Relaxed structures: In5AlP4Sb2

In In5AlP4Sb2, one Sb atom in 6 (site 1 of 2) was replaced by S, As or Sn. All runs used one cell of 36 atoms, in which the atoms and the lattice relaxed.

S substituting for Sb (site 1 of 2) in In5AlP4Sb2 (P3m1), 1 in 6, spin-polarized, relaxed in r2SCAN:
{"group": "P31m", "cell": {"a": 7.327, "c": 21.212}, "sites": [["Al", "3c", 0, 0.6666, 0.3421], ["In", "1a", 0, 0, 0.4939], ["In", "1a", 0, 0, 0.9858], ["In", "2b", "1/3", "2/3", 0.0088], ["In", "2b", "1/3", "2/3", 0.4939], ["In", "3c", 0, 0.3331, 0.1915], ["In", "3c", 0, 0.3334, 0.6538], ["In", "3c", 0, 0.6708, 0.813], ["P", "1a", 0, 0, 0.3729], ["P", "2b", "1/3", "2/3", 0.3728], ["P", "3c", 0, 0.3334, 0.5336], ["P", "3c", 0, 0.6669, 0.2309], ["P", "3c", 0, 0.6669, 0.6934], ["S", "1a", 0, 0, 0.8488], ["Sb", "2b", "1/3", "2/3", 0.8736], ["Sb", "3c", 0, 0.3155, 0.0583]]}

S substituting for Sb (site 1 of 2) in In5AlP4Sb2 (P3m1), 1 in 6, spin-polarized, relaxed in PBEsol (doubtful):
{"group": "P31m", "cell": {"a": 7.315, "c": 20.981}, "sites": [["Al", "3c", 0, 0.6663, 0.3425], ["In", "1a", 0, 0, 0.4941], ["In", "1a", 0, 0, 0.9886], ["In", "2b", "1/3", "2/3", 0.0064], ["In", "2b", "1/3", "2/3", 0.4939], ["In", "3c", 0, 0.3314, 0.1915], ["In", "3c", 0, 0.3345, 0.6541], ["In", "3c", 0, 0.6757, 0.8139], ["P", "1a", 0, 0, 0.3719], ["P", "2b", "1/3", "2/3", 0.3719], ["P", "3c", 0, 0.3338, 0.5331], ["P", "3c", 0, 0.6657, 0.2298], ["P", "3c", 0, 0.6689, 0.6937], ["S", "1a", 0, 0, 0.8599], ["Sb", "2b", "1/3", "2/3", 0.8724], ["Sb", "3c", 0, 0.3199, 0.057]]}

As substituting for Sb (site 1 of 2) in In5AlP4Sb2 (P3m1), 1 in 6, relaxed in r2SCAN:
{"group": "P31m", "cell": {"a": 7.365, "c": 20.999}, "sites": [["Al", "3c", 0, 0.6662, 0.3415], ["As", "1a", 0, 0, 0.8663], ["In", "1a", 0, 0, 0.4948], ["In", "1a", 0, 0, 0.9918], ["In", "2b", "1/3", "2/3", 0.0019], ["In", "2b", "1/3", "2/3", 0.4946], ["In", "3c", 0, 0.3313, 0.1902], ["In", "3c", 0, 0.3339, 0.6557], ["In", "3c", 0, 0.6795, 0.816], ["P", "1a", 0, 0, 0.3718], ["P", "2b", "1/3", "2/3", 0.3719], ["P", "3c", 0, 0.3337, 0.5338], ["P", "3c", 0, 0.6654, 0.2289], ["P", "3c", 0, 0.6682, 0.6947], ["Sb", "2b", "1/3", "2/3", 0.8695], ["Sb", "3c", 0, 0.326, 0.0557]]}

As substituting for Sb (site 1 of 2) in In5AlP4Sb2 (P3m1), 1 in 6, relaxed in PBEsol:
{"group": "P31m", "cell": {"a": 7.331, "c": 20.886}, "sites": [["Al", "3c", 0, 0.6662, 0.3422], ["As", "1a", 0, 0, 0.8658], ["In", "1a", 0, 0, 0.4946], ["In", "1a", 0, 0, 0.9912], ["In", "2b", "1/3", "2/3", 0.0023], ["In", "2b", "1/3", "2/3", 0.4945], ["In", "3c", 0, 0.3311, 0.1908], ["In", "3c", 0, 0.3338, 0.6554], ["In", "3c", 0, 0.6787, 0.8156], ["P", "1a", 0, 0, 0.3715], ["P", "2b", "1/3", "2/3", 0.3717], ["P", "3c", 0, 0.3337, 0.5334], ["P", "3c", 0, 0.6652, 0.229], ["P", "3c", 0, 0.668, 0.6944], ["Sb", "2b", "1/3", "2/3", 0.8698], ["Sb", "3c", 0, 0.325, 0.0561]]}

Sn substituting for Sb (site 1 of 2) in In5AlP4Sb2 (P3m1), 1 in 6, relaxed in r2SCAN:
{"group": "P31m", "cell": {"a": 7.358, "c": 21.215}, "sites": [["Al", "3c", 0, 0.6668, 0.3419], ["In", "1a", 0, 0, 0.0017], ["In", "1a", 0, 0, 0.4934], ["In", "2b", "1/3", "2/3", 0.0018], ["In", "2b", "1/3", "2/3", 0.4936], ["In", "3c", 0, 0.3322, 0.653], ["In", "3c", 0, 0.3342, 0.1918], ["In", "3c", 0, 0.6747, 0.8115], ["P", "1a", 0, 0, 0.3721], ["P", "2b", "1/3", "2/3", 0.3721], ["P", "3c", 0, 0.3331, 0.5324], ["P", "3c", 0, 0.6652, 0.6918], ["P", "3c", 0, 0.6672, 0.2307], ["Sb", "2b", "1/3", "2/3", 0.8694], ["Sb", "3c", 0, 0.3328, 0.059], ["Sn", "1a", 0, 0, 0.8726]]}

Sn substituting for Sb (site 1 of 2) in In5AlP4Sb2 (P3m1), 1 in 6, relaxed in PBEsol:
{"group": "P31m", "cell": {"a": 7.317, "c": 21.151}, "sites": [["Al", "3c", 0, 0.6669, 0.3426], ["In", "1a", 0, 0, 0.0024], ["In", "1a", 0, 0, 0.4933], ["In", "2b", "1/3", "2/3", 0.001], ["In", "2b", "1/3", "2/3", 0.4934], ["In", "3c", 0, 0.3321, 0.6526], ["In", "3c", 0, 0.3344, 0.1927], ["In", "3c", 0, 0.6758, 0.8108], ["P", "1a", 0, 0, 0.3721], ["P", "2b", "1/3", "2/3", 0.372], ["P", "3c", 0, 0.3332, 0.5321], ["P", "3c", 0, 0.6652, 0.6914], ["P", "3c", 0, 0.6674, 0.2309], ["Sb", "2b", "1/3", "2/3", 0.8689], ["Sb", "3c", 0, 0.334, 0.0597], ["Sn", "1a", 0, 0, 0.8734]]}
